Zr4S3Se2Te3 (P3m1)

This crystal was derived from Mo4S3Se2Te3 (P3m1; itself made from MoTe2 by substitution) by replacing Mo by Zr.

Structure relaxed by r2SCAN+rVV10 in our DFT code. Relaxed separately: rVV10 (our DFT code).

Computing times, on virtual CPUs of a shared AMD EPYC server
Method | k-points | One run
r2SCAN+rVV10 (our DFT code) | 10×10×1 | 84 s on 1 CPU
r2SCAN+rVV10 (VASP) | 10×10×1 | not given
rVV10 (our DFT code) | 10×10×1 | 56 s on 1 CPU
SCAN (VASP) | 10×10×1 | not given
SCAN+rVV10 (VASP) | 10×10×1 | not given
One run is the wall time to compute the 12-atom cell from scratch, at fixed geometry with those k-points, plus any analysis of its bands, orbitals and charges, which differs between methods.

The formation energy's elemental references include the S8 molecule. The density of states is a broadened average over interpolated bands, and can be 20% or more from the value at the Fermi level itself.

The crystal is trigonal, P3m1 (No. 156), with a = 3.723 Å, c = 26.441 Å. Its sites are S 1a (0, 0, 0.8166), 1b (1/3, 2/3, 0.7031), 1a (0, 0, 0.9321); Se 1b (1/3, 2/3, 0.0481), 1b (1/3, 2/3, 0.1741); Zr 1a (0, 0, 0.1108), 1b (1/3, 2/3, 0.3715), 1a (0, 0, 0.6510), 1b (1/3, 2/3, 0.8745); Te 1a (0, 0, 0.2991), 1a (0, 0, 0.4439), 1b (1/3, 2/3, 0.5753).

Method | Formation energy (eV/atom) | Volume per atom (Å³) | Density of states within 0.4 eV of E_F (states/eV per atom)
r2SCAN+rVV10 | −1.304 | 26.45 | 0.39
rVV10 | −1.108 | 26.65 | 0.51

It has no band gap in r2SCAN+rVV10, and the states at the Fermi level are mainly Zr d.